Relaxed structures: In2Al2AsSb3

Biaxial strain was applied to In2Al2AsSb3 in the (100) plane. Positive strain is tensile. Indices refer to the conventional cell of the ordered crystal (Pmm2). On the tetragonal axes of the simpler crystal in which As and Sb aren't told apart, (100) is of the type {100}. The atoms and the rest of the lattice relaxed, so that the only stress is the imposed one.

In2Al2AsSb3 (Pmm2), relaxed in PBEsol (VASP):
{"group": "Pmm2", "cell": {"a": 4.405, "b": 4.426, "c": 12.364}, "sites": [["Al", "1a", 0, 0, 0.5044], ["Al", "1a", 0, 0, 0.9868], ["As", "1c", 0.5, 0, 0.885], ["In", "1d", 0.5, 0.5, 0.2449], ["In", "1d", 0.5, 0.5, 0.7641], ["Sb", "1b", 0, 0.5, 0.1068], ["Sb", "1b", 0, 0.5, 0.6254], ["Sb", "1c", 0.5, 0, 0.3825]]}

In2Al2AsSb3 (Pmm2), relaxed in PBE (SIESTA):
{"group": "Pmm2", "cell": {"a": 4.474, "b": 4.494, "c": 12.617}, "sites": [["Al", "1a", 0, 0, 0.5043], ["Al", "1a", 0, 0, 0.9877], ["As", "1c", 0.5, 0, 0.8853], ["In", "1d", 0.5, 0.5, 0.2453], ["In", "1d", 0.5, 0.5, 0.7633], ["Sb", "1b", 0, 0.5, 0.1067], ["Sb", "1b", 0, 0.5, 0.6241], ["Sb", "1c", 0.5, 0, 0.3834]]}

In2Al2AsSb3 (Pmm2), -1.6% biaxial strain in the (100) plane, relaxed in PBEsol (VASP):
{"group": "Pmm2", "cell": {"a": 4.355, "b": 4.457, "c": 12.166}, "sites": [["Al", "1a", 0, 0, 0.0147], ["Al", "1a", 0, 0, 0.4967], ["As", "1b", 0, 0.5, 0.1133], ["In", "1d", 0.5, 0.5, 0.2367], ["In", "1d", 0.5, 0.5, 0.7567], ["Sb", "1b", 0, 0.5, 0.6162], ["Sb", "1c", 0.5, 0, 0.3733], ["Sb", "1c", 0.5, 0, 0.8924]]}

In2Al2AsSb3 (Pmm2), -0.8% biaxial strain in the (100) plane, relaxed in PBEsol (VASP):
{"group": "Pmm2", "cell": {"a": 4.39, "b": 4.43, "c": 12.265}, "sites": [["Al", "1a", 0, 0, 0.0139], ["Al", "1a", 0, 0, 0.4961], ["As", "1b", 0, 0.5, 0.1142], ["In", "1d", 0.5, 0.5, 0.2362], ["In", "1d", 0.5, 0.5, 0.7559], ["Sb", "1b", 0, 0.5, 0.6169], ["Sb", "1c", 0.5, 0, 0.374], ["Sb", "1c", 0.5, 0, 0.8928]]}

In2Al2AsSb3 (Pmm2), +0.8% biaxial strain in the (100) plane, relaxed in PBEsol (VASP):
{"group": "Pmm2", "cell": {"a": 4.381, "b": 4.461, "c": 12.463}, "sites": [["Al", "1a", 0, 0, 0.5049], ["Al", "1a", 0, 0, 0.9875], ["As", "1c", 0.5, 0, 0.8843], ["In", "1d", 0.5, 0.5, 0.2456], ["In", "1d", 0.5, 0.5, 0.7645], ["Sb", "1b", 0, 0.5, 0.1065], ["Sb", "1b", 0, 0.5, 0.6248], ["Sb", "1c", 0.5, 0, 0.3819]]}

In2Al2AsSb3 (Pmm2), +1.6% biaxial strain in the (100) plane, relaxed in PBEsol (VASP):
{"group": "Pmm2", "cell": {"a": 4.359, "b": 4.496, "c": 12.562}, "sites": [["Al", "1a", 0, 0, 0.5053], ["Al", "1a", 0, 0, 0.9881], ["As", "1c", 0.5, 0, 0.8837], ["In", "1d", 0.5, 0.5, 0.2462], ["In", "1d", 0.5, 0.5, 0.7648], ["Sb", "1b", 0, 0.5, 0.1062], ["Sb", "1b", 0, 0.5, 0.6242], ["Sb", "1c", 0.5, 0, 0.3814]]}

In2Al2AsSb3 (Pmm2), +1.6% biaxial strain in the (100) plane, relaxed in r2SCAN (VASP):
{"group": "Pmm2", "cell": {"a": 4.369, "b": 4.506, "c": 12.65}, "sites": [["Al", "1a", 0, 0, 0.5053], ["Al", "1a", 0, 0, 0.988], ["As", "1c", 0.5, 0, 0.884], ["In", "1d", 0.5, 0.5, 0.2462], ["In", "1d", 0.5, 0.5, 0.7646], ["Sb", "1b", 0, 0.5, 0.106], ["Sb", "1b", 0, 0.5, 0.624], ["Sb", "1c", 0.5, 0, 0.3819]]}

In2Al2AsSb3 (Pmm2), +1.6% biaxial strain in the (100) plane, relaxed in PBE (SIESTA):
{"group": "Pmm2", "cell": {"a": 4.43, "b": 4.566, "c": 12.818}, "sites": [["Al", "1a", 0, 0, 0.5052], ["Al", "1a", 0, 0, 0.9886], ["As", "1c", 0.5, 0, 0.8842], ["In", "1d", 0.5, 0.5, 0.2465], ["In", "1d", 0.5, 0.5, 0.7643], ["Sb", "1b", 0, 0.5, 0.1059], ["Sb", "1b", 0, 0.5, 0.6231], ["Sb", "1c", 0.5, 0, 0.3823]]}

In2Al2AsSb3 (Pmm2), +1.6% biaxial strain in the (100) plane, other dimensions held, relaxed in PBEsol (VASP):
{"group": "Pmm2", "cell": {"a": 4.405, "b": 4.496, "c": 12.562}, "sites": [["Al", "1a", 0, 0, 0.5049], ["Al", "1a", 0, 0, 0.9878], ["As", "1c", 0.5, 0, 0.8841], ["In", "1d", 0.5, 0.5, 0.2458], ["In", "1d", 0.5, 0.5, 0.7643], ["Sb", "1b", 0, 0.5, 0.1067], ["Sb", "1b", 0, 0.5, 0.6247], ["Sb", "1c", 0.5, 0, 0.3818]]}
